Relaxed structures: SrYCuS3

In SrYCuS3, every Y atom was replaced by In or Lu. Each began in the structure of SrYCuS3, and the atoms and the lattice relaxed within its symmetry.

SrYCuS3 (Cmcm), relaxed in LDA (GPAW):
{"group": "Cmcm", "cell": {"a": 3.847, "b": 12.666, "c": 9.977}, "sites": [["Cu", "4c", 0, 0.4718, 0.25], ["S", "4c", 0, 0.0754, 0.25], ["S", "8f", 0, 0.361, 0.0687], ["Sr", "4c", 0, 0.2523, 0.75], ["Y", "4a", 0, 0, 0]]}

SrInCuS3 (Cmcm), relaxed in LDA (GPAW):
{"group": "Cmcm", "cell": {"a": 3.821, "b": 12.326, "c": 9.932}, "sites": [["Cu", "4c", 0, 0.4645, 0.25], ["In", "4a", 0, 0, 0], ["S", "4c", 0, 0.0711, 0.25], ["S", "8f", 0, 0.3621, 0.0554], ["Sr", "4c", 0, 0.2512, 0.75]]}

SrLuCuS3 (Cmcm), relaxed in r2SCAN (VASP):
{"group": "Cmcm", "cell": {"a": 3.893, "b": 12.978, "c": 10.016}, "sites": [["Cu", "4c", 0, 0.4712, 0.25], ["Lu", "4a", 0, 0, 0], ["S", "4c", 0, 0.0743, 0.25], ["S", "8f", 0, 0.3651, 0.0647], ["Sr", "4c", 0, 0.2519, 0.75]]}

SrLuCuS3 (Cmcm), relaxed in LDA (GPAW):
{"group": "Cmcm", "cell": {"a": 3.803, "b": 12.647, "c": 9.775}, "sites": [["Cu", "4c", 0, 0.4711, 0.25], ["Lu", "4a", 0, 0, 0], ["S", "4c", 0, 0.0747, 0.25], ["S", "8f", 0, 0.3626, 0.0635], ["Sr", "4c", 0, 0.2522, 0.75]]}

SrInCuS3 (Cmcm), held on the lattice of SrYCuS3, relaxed in r2SCAN (VASP):
{"group": "Cmcm", "cell": {"a": 3.936, "b": 13.004, "c": 10.217}, "sites": [["Cu", "4c", 0, 0.4661, 0.25], ["In", "4a", 0, 0, 0], ["S", "4c", 0, 0.0723, 0.25], ["S", "8f", 0, 0.3689, 0.0587], ["Sr", "4c", 0, 0.2526, 0.75]]}

SrInCuS3 (Cmcm), held on the lattice of SrYCuS3, relaxed in PBEsol (VASP):
{"group": "Cmcm", "cell": {"a": 3.887, "b": 12.822, "c": 10.088}, "sites": [["Cu", "4c", 0, 0.4666, 0.25], ["In", "4a", 0, 0, 0], ["S", "4c", 0, 0.0724, 0.25], ["S", "8f", 0, 0.3665, 0.0579], ["Sr", "4c", 0, 0.2516, 0.75]]}

SrInCuS3 (Cmcm), held on the lattice of SrYCuS3, relaxed in LDA (GPAW):
{"group": "Cmcm", "cell": {"a": 3.847, "b": 12.669, "c": 9.977}, "sites": [["Cu", "4c", 0, 0.4662, 0.25], ["In", "4a", 0, 0, 0], ["S", "4c", 0, 0.0719, 0.25], ["S", "8f", 0, 0.3655, 0.0572], ["Sr", "4c", 0, 0.2517, 0.75]]}
